Orthorhombic HfZr2GeSe8 from first principles

This crystal was built from HfZr2TiO8 (Pmm2; itself made from ZrO2 by substitution) by replacing Ti by Ge, then replacing O by Se.

Method
We optimised the atoms and lattice with plane-wave PBE, keeping the symmetry. We then ran r2SCAN on the result. For comparison we relaxed it with the machine-learned potential MACE-MPA-0.

Computing times, on virtual CPUs of a shared Intel Xeon (Granite Rapids) server
Method | k-points | One run
PBE | 7×7×3 | 3.8 min on 4 CPUs
r2SCAN | 7×7×3 | 5.1 min on 2 CPUs
HSEsol | 4×4×2 | 35 min on 6 CPUs
MACE-MPA-0 | n/a | under 1 s on 1 CPU
One run is the wall time to compute the 12-atom cell from scratch, at fixed geometry with those k-points, plus any analysis of its bands, orbitals and charges, which differs between methods.

An atom moved by 1.0 Å as the cell relaxed, so its bonds may not be those that it was built with. The cell's proportions changed by 59% as it relaxed. A machine-learned potential finds that this structure, once disturbed, distorts and gains at least 17 meV per atom. The density of states is a broadened average over interpolated bands, and can be 20% or more from the value at the Fermi level itself.

Structure
The crystal is orthorhombic (Pmm2). Its primitive cell in extended XYZ format, in Å:
12
Lattice="3.7299 0 0 0 5.2958 0 0 0 17.9879" pbc="T T T"
Se 0 2.648 3.715
Se 0 2.648 7.592
Se 1.865 0 6.039
Se 1.865 0 0.777
Se 0 2.648 12.675
Se 0 2.648 16.363
Se 1.865 0 14.94
Se 1.865 0 9.918
Ge 1.865 2.648 14.264
Zr 1.865 2.648 5.459
Zr 0 0 8.168
Hf 0 0 17.011

Properties
Method | Formation energy (eV/atom) | Volume per atom (Å³) | Density of states within 0.4 eV of E_F (states/eV per atom)
PBE | −0.918 | 29.61 | 0.21
MACE-MPA-0 | −0.933 | 30.33 | n/a
r2SCAN | n/a | n/a | 0.16

It has no band gap in PBE, and the states at the Fermi level are mainly Se p.

Stability
At 0 K, MACE-MPA-0 finds it unstable, with imaginary vibration at the zone centre (down to 75i cm⁻¹).